Relaxed structures: Zn2GeSiN4

In Zn2GeSiN4, one Ge atom in 4 was replaced by In, Sn or Bi. All runs used one cell of 32 atoms, in which the atoms and the lattice relaxed.

In substituting for Ge in Zn2GeSiN4 (I-4), 1 in 4, spin-polarized, relaxed in r2SCAN (VASP):
{"group": "I-4", "cell": {"a": 6.379, "c": 17.394}, "sites": [["Ge", "2b", 0, 0, 0.5], ["Ge", "2c", 0, 0.5, 0.25], ["Ge", "2d", 0, 0.5, 0.75], ["In", "2a", 0, 0, 0], ["N", "8g", 0.025, 0.7419, 0.9259], ["N", "8g", 0.025, 0.2592, 0.6893], ["N", "8g", 0.0291, 0.7677, 0.4348], ["N", "8g", 0.0302, 0.2703, 0.1843], ["Si", "8g", 0.2422, 0.2472, 0.6277], ["Zn", "4e", 0, 0, 0.2452], ["Zn", "4f", 0, 0.5, 0.5004], ["Zn", "8g", 0.2459, 0.2481, 0.3724]]}

In substituting for Ge in Zn2GeSiN4 (I-4), 1 in 4, spin-polarized, relaxed in PBEsol (VASP):
{"group": "I-4", "cell": {"a": 6.361, "c": 17.423}, "sites": [["Ge", "2b", 0, 0, 0.5], ["Ge", "2c", 0, 0.5, 0.25], ["Ge", "2d", 0, 0.5, 0.75], ["In", "2a", 0, 0, 0], ["N", "8g", 0.0236, 0.7412, 0.9262], ["N", "8g", 0.0241, 0.2584, 0.6893], ["N", "8g", 0.0276, 0.7668, 0.4349], ["N", "8g", 0.0286, 0.2695, 0.1843], ["Si", "8g", 0.2425, 0.2472, 0.6275], ["Zn", "4e", 0, 0, 0.2451], ["Zn", "4f", 0, 0.5, 0.5002], ["Zn", "8g", 0.2461, 0.2478, 0.3724]]}

Sn substituting for Ge in Zn2GeSiN4 (I-4), 1 in 4, relaxed in r2SCAN (VASP):
{"group": "I-4", "cell": {"a": 6.398, "c": 17.25}, "sites": [["Ge", "2b", 0, 0, 0.5], ["Ge", "2c", 0, 0.5, 0.25], ["Ge", "2d", 0, 0.5, 0.75], ["N", "8g", 0.026, 0.2619, 0.6881], ["N", "8g", 0.0268, 0.7487, 0.9287], ["N", "8g", 0.0287, 0.768, 0.4347], ["N", "8g", 0.0297, 0.2695, 0.1845], ["Si", "8g", 0.244, 0.2473, 0.6272], ["Sn", "2a", 0, 0, 0], ["Zn", "4e", 0, 0, 0.2465], ["Zn", "4f", 0, 0.5, 0.0004], ["Zn", "8g", 0.246, 0.2478, 0.3724]]}

Sn substituting for Ge in Zn2GeSiN4 (I-4), 1 in 4, relaxed in PBEsol (VASP):
{"group": "I-4", "cell": {"a": 6.379, "c": 17.289}, "sites": [["Ge", "2b", 0, 0, 0.5], ["Ge", "2c", 0, 0.5, 0.25], ["Ge", "2d", 0, 0.5, 0.75], ["N", "8g", 0.025, 0.2611, 0.6882], ["N", "8g", 0.0254, 0.7478, 0.9288], ["N", "8g", 0.0273, 0.767, 0.4348], ["N", "8g", 0.028, 0.2686, 0.1846], ["Si", "8g", 0.2444, 0.2472, 0.6272], ["Sn", "2a", 0, 0, 0], ["Zn", "4e", 0, 0, 0.2465], ["Zn", "4f", 0, 0.5, 0.0004], ["Zn", "8g", 0.2459, 0.2474, 0.3725]]}

Bi substituting for Ge in Zn2GeSiN4 (I-4), 1 in 4, spin-polarized, relaxed in r2SCAN (VASP):
{"group": "I-4", "cell": {"a": 6.425, "c": 17.413}, "sites": [["Bi", "2a", 0, 0, 0], ["Ge", "2b", 0, 0, 0.5], ["Ge", "2c", 0, 0.5, 0.25], ["Ge", "2d", 0, 0.5, 0.75], ["N", "8g", 0.0248, 0.2578, 0.6906], ["N", "8g", 0.0259, 0.7328, 0.9231], ["N", "8g", 0.0296, 0.7689, 0.4345], ["N", "8g", 0.0311, 0.2717, 0.1842], ["Si", "8g", 0.2398, 0.2444, 0.6291], ["Zn", "4e", 0, 0, 0.2437], ["Zn", "4f", 0, 0.5, 0.0004], ["Zn", "8g", 0.2435, 0.2462, 0.3708]]}

Bi substituting for Ge in Zn2GeSiN4 (I-4), 1 in 4, spin-polarized, relaxed in PBEsol (VASP):
{"group": "I-4", "cell": {"a": 6.405, "c": 17.447}, "sites": [["Bi", "2a", 0, 0, 0], ["Ge", "2b", 0, 0, 0.5], ["Ge", "2c", 0, 0.5, 0.25], ["Ge", "2d", 0, 0.5, 0.75], ["N", "8g", 0.0234, 0.257, 0.6906], ["N", "8g", 0.0245, 0.7318, 0.9236], ["N", "8g", 0.0282, 0.768, 0.4347], ["N", "8g", 0.0296, 0.2709, 0.1841], ["Si", "8g", 0.2399, 0.2443, 0.629], ["Zn", "4e", 0, 0, 0.2437], ["Zn", "4f", 0, 0.5, 0.0008], ["Zn", "8g", 0.2434, 0.2462, 0.3711]]}
